Computed properties of La3Al3TlSn2 (Cm)

This crystal was modelled from La3Ga4Sn2 (C2/m) by replacing Ga by Tl, then replacing 75% of the Tl by Al in an ordered pattern.

We optimised the atoms and lattice with plane-wave r2SCAN in VASP, keeping the symmetry. For comparison we relaxed it with PBEsol (VASP) and the machine-learned potential SevenNet-0.

Computing times, on virtual CPUs of a shared Intel Xeon server
Method | k-points | One run
r2SCAN (VASP) | 8×8×4 | 4.4 min on 16 CPUs
PBEsol (VASP) | 8×8×4 | 3.1 min on 6 CPUs
SevenNet-0 | n/a | under 1 s on 1 CPU
One run is the wall time to compute the 9-atom cell from scratch, at fixed geometry with those k-points, plus any analysis of its bands, orbitals and charges, which differs between methods.

The density of states is a broadened average over interpolated bands, and can be 20% or more from the value at the Fermi level itself.

The crystal is monoclinic (Cm). Its primitive cell in fractional coordinates:
a, b, c = 6.445, 6.445, 9.139 Å; α, β, γ = 100.52°, 100.52°, 41.34°
Al 0.0323 0.0323 0.378
Al 0.9649 0.9649 0.6246
Al 0.2966 0.2966 0.9617
Tl 0.711 0.711 0.0312
Sn 0.3774 0.3774 0.7099
Sn 0.6186 0.6186 0.2955
La 0.0007 0.0007 0.0006
La 0.3338 0.3338 0.3336
La 0.6645 0.6645 0.665

Property | Method and value
Formation energy (eV/atom) | r2SCAN gives −0.620, PBEsol gives −0.551, SevenNet-0 gives −0.544
Volume per atom (Å³) | r2SCAN gives 27.32, PBEsol gives 26.17, SevenNet-0 gives 27.48
Bulk modulus (GPa) | SevenNet-0 gives 51
Density of states within 0.4 eV of E_F (states/eV per atom) | r2SCAN gives 0.37, PBEsol gives 0.41

It has no band gap in r2SCAN.

At 0 K, SevenNet-0 finds no imaginary vibration in a supercell of 36 atoms. Its r2SCAN energy of mixing from La3Tl4Sn2 and La3Al4Sn2 in the C2/m structure is +26 meV/atom.